Relaxed structures: CaPt2GaSi

Films of CaPt2GaSi with (100) faces were cut to different thicknesses. Each has the bulk's composition, and bare surfaces. Indices refer to the conventional cell of the ordered crystal (P4/nmm). The in-plane lattice was held at the bulk's, and all atoms relaxed.

CaPt2GaSi (P4/nmm), relaxed in PBEsol:
{"group": "P4/nmm", "origin": 2, "cell": {"a": 4.123, "c": 10.394}, "sites": [["Ca", "2c", 0.25, 0.25, 0.7506], ["Ga", "2b", 0.25, 0.75, 0.5], ["Pt", "2a", 0.25, 0.75, 0], ["Pt", "2c", 0.25, 0.25, 0.3541], ["Si", "2c", 0.25, 0.25, 0.128]]}

CaPt2GaSi (P4/nmm), relaxed in r2SCAN+D3(BJ)-ATM:
{"group": "P4/nmm", "origin": 2, "cell": {"a": 4.139, "c": 10.365}, "sites": [["Ca", "2c", 0.25, 0.25, 0.7505], ["Ga", "2b", 0.25, 0.75, 0.5], ["Pt", "2a", 0.25, 0.75, 0], ["Pt", "2c", 0.25, 0.25, 0.3541], ["Si", "2c", 0.25, 0.25, 0.1274]]}

The (100) surface of CaPt2GaSi (P4/nmm), 4.1 Å film, relaxed in r2SCAN:
10
Lattice="4.1617 0 0 0 10.3627 0 0 0 15.0732" pbc="T T F"
Si 0 1.163 6.335
Ca 0 8.087 6.537
Pt 2.081 0.145 6.617
Ga 2.081 4.917 6.642
Pt 0 3.492 6.772
Pt 2.081 6.871 8.301
Ga 0 5.446 8.431
Ca 2.081 2.275 8.536
Pt 0 10.217 8.456
Si 2.081 9.2 8.739

The (100) surface of CaPt2GaSi (P4/nmm), 4.1 Å film, relaxed in PBEsol:
10
Lattice="4.1234 0 0 0 10.3935 0 0 0 15.0732" pbc="T T F"
Si 0 1.173 6.295
Ca 0 8.255 6.394
Pt 2.062 0.125 6.618
Ga 2.062 4.769 6.747
Pt 0 3.417 7.001
Pt 2.062 6.976 8.072
Ga 0 5.625 8.327
Pt 0 10.268 8.455
Ca 2.062 2.138 8.679
Si 2.062 9.221 8.778

The (100) surface of CaPt2GaSi (P4/nmm), 4.1 Å film, relaxed in r2SCAN+D3(BJ)-ATM:
10
Lattice="4.1387 0 0 0 10.3651 0 0 0 15.0732" pbc="T T F"
Si 0 1.164 6.326
Ca 0 8.09 6.535
Pt 2.069 0.14 6.616
Ga 2.069 4.922 6.642
Pt 0 3.489 6.77
Pt 2.069 6.876 8.303
Ga 0 5.443 8.431
Ca 2.069 2.275 8.538
Pt 0 10.225 8.457
Si 2.069 9.201 8.747

The (100) surface of CaPt2GaSi (P4/nmm), 6.2 Å film, relaxed in r2SCAN:
15
Lattice="4.1617 0 0 0 10.3627 0 0 0 17.1464" pbc="T T F"
Si 0 1.178 6.329
Pt 2.081 0.143 6.649
Pt 0 3.587 6.557
Ga 2.081 5.061 6.559
Ca 0 7.987 6.556
Ca 2.081 2.509 8.573
Ga 0 5.153 8.573
Pt 2.081 6.745 8.573
Si 2.081 9.112 8.573
Pt 0 10.342 8.573
Pt 2.081 0.143 10.497
Pt 0 3.587 10.589
Ga 2.081 5.061 10.587
Ca 0 7.987 10.591
Si 0 1.178 10.817

The (100) surface of CaPt2GaSi (P4/nmm), 6.2 Å film, relaxed in PBEsol:
15
Lattice="4.1234 0 0 0 10.3935 0 0 0 17.1464" pbc="T T F"
Si 0 1.2 6.34
Pt 0 3.591 6.574
Ga 2.062 5.063 6.569
Ca 0 8.02 6.585
Pt 2.062 0.138 6.656
Ca 2.062 2.509 8.573
Ga 0 5.174 8.573
Pt 2.062 6.767 8.573
Si 2.062 9.128 8.573
Pt 0 10.379 8.573
Pt 2.062 0.138 10.49
Pt 0 3.591 10.572
Ga 2.062 5.063 10.577
Ca 0 8.02 10.562
Si 0 1.2 10.807

The (100) surface of CaPt2GaSi (P4/nmm), 6.2 Å film, relaxed in r2SCAN+D3(BJ)-ATM:
15
Lattice="4.1387 0 0 0 10.3651 0 0 0 17.1464" pbc="T T F"
Si 0 1.181 6.329
Pt 2.069 0.139 6.649
Pt 0 3.585 6.561
Ga 2.069 5.067 6.561
Ca 0 7.989 6.554
Ca 2.069 2.51 8.573
Ga 0 5.153 8.573
Pt 2.069 6.749 8.573
Si 2.069 9.11 8.573
Pt 0 10.347 8.573
Pt 2.069 0.139 10.497
Pt 0 3.585 10.586
Ga 2.069 5.067 10.585
Ca 0 7.989 10.593
Si 0 1.181 10.818

The (100) surface of CaPt2GaSi (P4/nmm), 8.3 Å film, relaxed in r2SCAN:
20
Lattice="4.1617 0 0 0 10.3627 0 0 0 19.2196" pbc="T T F"
Si 0 1.156 6.363
Pt 0 3.552 6.542
Ga 2.081 5.001 6.468
Ca 0 7.982 6.547
Pt 2.081 0.132 6.724
Ca 2.081 2.573 8.549
Pt 2.081 6.67 8.451
Ga 0 5.146 8.582
Si 2.081 9.017 8.591
Pt 0 10.314 8.635
Pt 2.081 0.049 10.584
Si 0 1.346 10.629
Ga 2.081 5.217 10.637
Ca 0 7.79 10.671
Pt 0 3.693 10.768
Pt 0 10.231 12.495
Ca 2.081 2.381 12.672
Pt 2.081 6.811 12.678
Ga 0 5.361 12.751
Si 2.081 9.207 12.857

The (100) surface of CaPt2GaSi (P4/nmm), 8.3 Å film, relaxed in PBEsol:
20
Lattice="4.1234 0 0 0 10.3935 0 0 0 19.2196" pbc="T T F"
Si 0 1.167 6.372
Ga 2.062 5.003 6.496
Pt 0 3.548 6.57
Ca 0 8.024 6.581
Pt 2.062 0.123 6.742
Pt 2.062 6.692 8.455
Ca 2.062 2.572 8.557
Ga 0 5.155 8.59
Si 2.062 9.033 8.605
Pt 0 10.345 8.641
Pt 2.062 0.049 10.579
Si 0 1.361 10.615
Ga 2.062 5.239 10.629
Ca 0 7.822 10.662
Pt 0 3.702 10.765
Pt 0 10.27 12.478
Ca 2.062 2.369 12.639
Pt 2.062 6.846 12.649
Ga 0 5.39 12.724
Si 2.062 9.227 12.847

The (100) surface of CaPt2GaSi (P4/nmm), 8.3 Å film, relaxed in r2SCAN+D3(BJ)-ATM:
20
Lattice="4.1387 0 0 0 10.3651 0 0 0 19.2196" pbc="T T F"
Si 0 1.16 6.365
Pt 0 3.553 6.55
Ga 2.069 5.012 6.478
Ca 0 7.985 6.549
Pt 2.069 0.128 6.728
Pt 2.069 6.676 8.46
Ca 2.069 2.573 8.553
Ga 0 5.145 8.587
Si 2.069 9.017 8.595
Pt 0 10.318 8.638
Pt 2.069 0.047 10.582
Si 0 1.348 10.624
Ga 2.069 5.22 10.633
Ca 0 7.793 10.667
Pt 0 3.689 10.76
Pt 0 10.237 12.492
Ca 2.069 2.38 12.67
Ga 0 5.353 12.742
Pt 2.069 6.812 12.67
Si 2.069 9.205 12.854
